Relaxed structures: InPS4

A uniaxial stress strained InPS4 along [001]. Positive strain is tensile. The atoms and the rest of the lattice relaxed, so that the only stress is the imposed one.

InPS4 (I-4), relaxed in TM (VASP):
{"group": "I-4", "cell": {"a": 5.661, "c": 8.848}, "sites": [["In", "2a", 0, 0, 0], ["P", "2d", 0, 0.5, 0.75], ["S", "8g", 0.1919, 0.2577, 0.6299]]}

InPS4 (I-4), +0.5% uniaxial strain along [001], relaxed in r2SCAN (VASP):
{"group": "I-4", "cell": {"a": 5.728, "c": 9.091}, "sites": [["In", "2a", 0, 0, 0], ["P", "2d", 0, 0.5, 0.75], ["S", "8g", 0.1948, 0.2681, 0.6312]]}

InPS4 (I-4), +0.5% uniaxial strain along [001], relaxed in PBEsol (Quantum ESPRESSO):
{"group": "I-4", "cell": {"a": 5.636, "c": 8.998}, "sites": [["In", "2a", 0, 0, 0], ["P", "2d", 0, 0.5, 0.75], ["S", "8g", 0.1931, 0.2583, 0.6296]]}

InPS4 (I-4), +0.5% uniaxial strain along [001], relaxed in LDA (GPAW):
{"group": "I-4", "cell": {"a": 5.485, "c": 8.966}, "sites": [["In", "2a", 0, 0, 0], ["P", "2d", 0, 0.5, 0.75], ["S", "8g", 0.1916, 0.2489, 0.6286]]}

InPS4 (I-4), +0.5% uniaxial strain along [001], relaxed in TM (VASP):
{"group": "I-4", "cell": {"a": 5.648, "c": 8.891}, "sites": [["In", "2a", 0, 0, 0], ["P", "2d", 0, 0.5, 0.75], ["S", "8g", 0.192, 0.2572, 0.6301]]}

InPS4 (I-4), +1% uniaxial strain along [001], relaxed in r2SCAN (VASP):
{"group": "I-4", "cell": {"a": 5.714, "c": 9.136}, "sites": [["In", "2a", 0, 0, 0], ["P", "2d", 0, 0.5, 0.75], ["S", "8g", 0.195, 0.2676, 0.6315]]}

InPS4 (I-4), +1% uniaxial strain along [001], relaxed in PBEsol (Quantum ESPRESSO):
{"group": "I-4", "cell": {"a": 5.623, "c": 9.042}, "sites": [["In", "2a", 0, 0, 0], ["P", "2d", 0, 0.5, 0.75], ["S", "8g", 0.1933, 0.2579, 0.6299]]}

InPS4 (I-4), +1% uniaxial strain along [001], relaxed in LDA (GPAW):
{"group": "I-4", "cell": {"a": 5.472, "c": 9.011}, "sites": [["In", "2a", 0, 0, 0], ["P", "2d", 0, 0.5, 0.75], ["S", "8g", 0.1918, 0.2485, 0.6289]]}

InPS4 (I-4), +1% uniaxial strain along [001], relaxed in TM (VASP):
{"group": "I-4", "cell": {"a": 5.634, "c": 8.935}, "sites": [["In", "2a", 0, 0, 0], ["P", "2d", 0, 0.5, 0.75], ["S", "8g", 0.1922, 0.2568, 0.6304]]}

InPS4 (I-4), +1.5% uniaxial strain along [001], relaxed in r2SCAN (VASP):
{"group": "I-4", "cell": {"a": 5.701, "c": 9.182}, "sites": [["In", "2a", 0, 0, 0], ["P", "2d", 0, 0.5, 0.75], ["S", "8g", 0.1952, 0.2672, 0.6318]]}

InPS4 (I-4), +1.5% uniaxial strain along [001], relaxed in LDA (GPAW):
{"group": "I-4", "cell": {"a": 5.459, "c": 9.055}, "sites": [["In", "2a", 0, 0, 0], ["P", "2d", 0, 0.5, 0.75], ["S", "8g", 0.192, 0.2481, 0.6291]]}

InPS4 (I-4), +1.5% uniaxial strain along [001], relaxed in TM (VASP):
{"group": "I-4", "cell": {"a": 5.622, "c": 8.979}, "sites": [["In", "2a", 0, 0, 0], ["P", "2d", 0, 0.5, 0.75], ["S", "8g", 0.1923, 0.2564, 0.6306]]}

InPS4 (I-4), +1.5% uniaxial strain along [001], other dimensions held, relaxed in r2SCAN (VASP):
{"group": "I-4", "cell": {"a": 5.742, "c": 9.182}, "sites": [["In", "2a", 0, 0, 0], ["P", "2d", 0, 0.5, 0.75], ["S", "8g", 0.1956, 0.2701, 0.6318]]}

InPS4 (I-4), +1.5% uniaxial strain along [001], other dimensions held, relaxed in PBEsol (Quantum ESPRESSO):
{"group": "I-4", "cell": {"a": 5.649, "c": 9.087}, "sites": [["In", "2a", 0, 0, 0], ["P", "2d", 0, 0.5, 0.75], ["S", "8g", 0.1941, 0.2604, 0.6303]]}

InPS4 (I-4), +1.5% uniaxial strain along [001], other dimensions held, relaxed in LDA (GPAW):
{"group": "I-4", "cell": {"a": 5.498, "c": 9.055}, "sites": [["In", "2a", 0, 0, 0], ["P", "2d", 0, 0.5, 0.75], ["S", "8g", 0.1925, 0.2509, 0.6292]]}

InPS4 (I-4), +1.5% uniaxial strain along [001], other dimensions held, relaxed in TM (VASP):
{"group": "I-4", "cell": {"a": 5.661, "c": 8.979}, "sites": [["In", "2a", 0, 0, 0], ["P", "2d", 0, 0.5, 0.75], ["S", "8g", 0.1926, 0.2591, 0.6306]]}
